Relaxed structures: MgIn6Sn2

Films of MgIn6Sn2 with (11-20) faces were cut to different thicknesses. Each has the bulk's composition, and bare surfaces. Indices refer to the conventional cell of the ordered crystal (P-3m1). The in-plane lattice was held at the bulk's, and all atoms relaxed.

MgIn6Sn2 (P-3m1), relaxed in r2SCAN:
{"group": "P-3m1", "cell": {"a": 5.261, "c": 9.963}, "sites": [["In", "2c", 0, 0, 0.3305], ["In", "2d", "1/3", "2/3", 0.1371], ["In", "2d", "1/3", "2/3", 0.5201], ["Mg", "1a", 0, 0, 0], ["Sn", "2d", "1/3", "2/3", 0.8259]]}

The (11-20) surface of MgIn6Sn2 (P-3m1), 5.2 Å film, relaxed in PBEsol:
18
Lattice="9.8898 0 0 0 8.9557 0 0 0 15.586" pbc="T T F"
In 8.183 1.572 6.182
In 1.707 7.384 6.182
In 4.81 1.659 6.299
In 5.08 7.297 6.299
Sn 1.657 1.808 6.373
Sn 8.233 7.148 6.373
In 6.688 4.377 6.809
In 3.202 4.578 6.809
Mg 0 4.478 7.088
Mg 0 0 8.498
In 3.202 0.1 8.777
In 6.688 8.855 8.777
Sn 8.233 2.67 9.213
Sn 1.657 6.286 9.213
In 5.08 2.819 9.287
In 4.81 6.137 9.287
In 1.707 2.906 9.404
In 8.183 6.049 9.404

The (11-20) surface of MgIn6Sn2 (P-3m1), 5.2 Å film, relaxed in r2SCAN:
18
Lattice="9.9551 0 0 0 9.114 0 0 0 15.586" pbc="T T F"
In 8.186 1.705 6.134
In 1.769 7.409 6.134
In 4.781 1.743 6.294
Sn 1.647 1.921 6.344
Sn 8.308 7.193 6.344
In 5.174 7.371 6.294
In 6.775 4.458 6.862
In 3.18 4.656 6.862
Mg 0 4.557 7.276
Mg 0 0 8.31
In 3.18 0.099 8.724
In 6.775 9.015 8.724
Sn 8.308 2.636 9.243
Sn 1.647 6.478 9.243
In 5.174 2.814 9.292
In 4.781 6.3 9.292
In 1.769 2.852 9.452
In 8.186 6.262 9.452

The (11-20) surface of MgIn6Sn2 (P-3m1), 7.8 Å film, relaxed in PBEsol:
27
Lattice="9.8898 0 0 0 8.9557 0 0 0 18.1721" pbc="T T F"
In 5.602 1.454 6.407
In 8.844 1.551 6.384
In 1.046 7.404 6.384
In 4.288 7.502 6.407
Sn 2.101 1.435 6.524
Sn 7.788 7.52 6.524
In 3.284 4.471 6.59
In 6.606 4.485 6.59
Mg 0 4.478 6.813
Mg 0 0 9.086
In 3.298 0.023 9.086
In 1.406 2.872 9.086
In 4.762 2.926 9.086
Sn 8.014 2.925 9.086
Sn 1.876 6.03 9.086
In 5.127 6.029 9.086
In 8.484 6.084 9.086
In 6.592 8.933 9.086
Mg 0 4.478 11.359
Sn 2.101 1.435 11.648
In 3.284 4.471 11.582
In 6.606 4.485 11.582
Sn 7.788 7.52 11.648
In 5.602 1.454 11.765
In 8.844 1.551 11.788
In 1.046 7.404 11.788
In 4.288 7.502 11.765

The (11-20) surface of MgIn6Sn2 (P-3m1), 7.8 Å film, relaxed in r2SCAN:
27
Lattice="9.9551 0 0 0 9.114 0 0 0 18.1721" pbc="T T F"
In 5.791 1.391 6.363
In 8.955 1.568 6.392
In 1 7.546 6.392
In 4.164 7.723 6.363
Sn 2.07 1.461 6.48
In 6.646 4.542 6.53
In 3.309 4.572 6.53
Sn 7.885 7.653 6.48
Mg 0 4.557 7.026
Mg 0 0 9.086
In 3.348 0.133 9.086
In 1.687 2.935 9.086
Sn 8.159 2.927 9.086
In 5.051 2.986 9.086
In 4.905 6.128 9.086
Sn 1.796 6.187 9.086
In 8.268 6.179 9.086
In 6.607 8.981 9.086
Mg 0 4.557 11.146
In 6.646 4.542 11.642
In 3.309 4.572 11.642
Sn 2.07 1.461 11.692
Sn 7.885 7.653 11.692
In 5.791 1.391 11.809
In 8.955 1.568 11.78
In 1 7.546 11.78
In 4.164 7.723 11.809

The (11-20) surface of MgIn6Sn2 (P-3m1), 10.3 Å film, relaxed in PBEsol:
36
Lattice="9.8898 0 0 0 8.9557 0 0 0 20.7581" pbc="T T F"
In 4.945 1.6 6.45
In 4.945 7.355 6.45
In 8.315 1.628 6.541
In 6.613 4.429 6.498
In 3.277 4.526 6.498
In 1.575 7.327 6.541
Mg 0 4.478 6.649
Sn 1.631 1.657 6.693
Sn 8.259 7.299 6.693
Mg 0 0 8.841
In 6.577 0.081 8.806
In 3.313 8.874 8.806
In 4.14 3.007 9.178
In 5.75 5.949 9.178
In 0.809 3.037 9.282
Sn 7.434 3.14 9.297
Sn 2.456 5.816 9.297
In 9.081 5.918 9.282
Sn 2.456 1.338 11.461
In 9.081 1.44 11.476
In 0.809 7.515 11.476
Sn 7.434 7.618 11.461
In 5.75 1.471 11.58
In 4.14 7.485 11.58
Mg 0 4.478 11.917
In 3.313 4.396 11.952
In 6.577 4.559 11.952
Mg 0 0 14.11
Sn 8.259 2.821 14.065
Sn 1.631 6.135 14.065
In 1.575 2.849 14.217
In 8.315 6.106 14.217
In 3.277 0.048 14.26
In 4.945 2.878 14.308
In 4.945 6.078 14.308
In 6.613 8.907 14.26
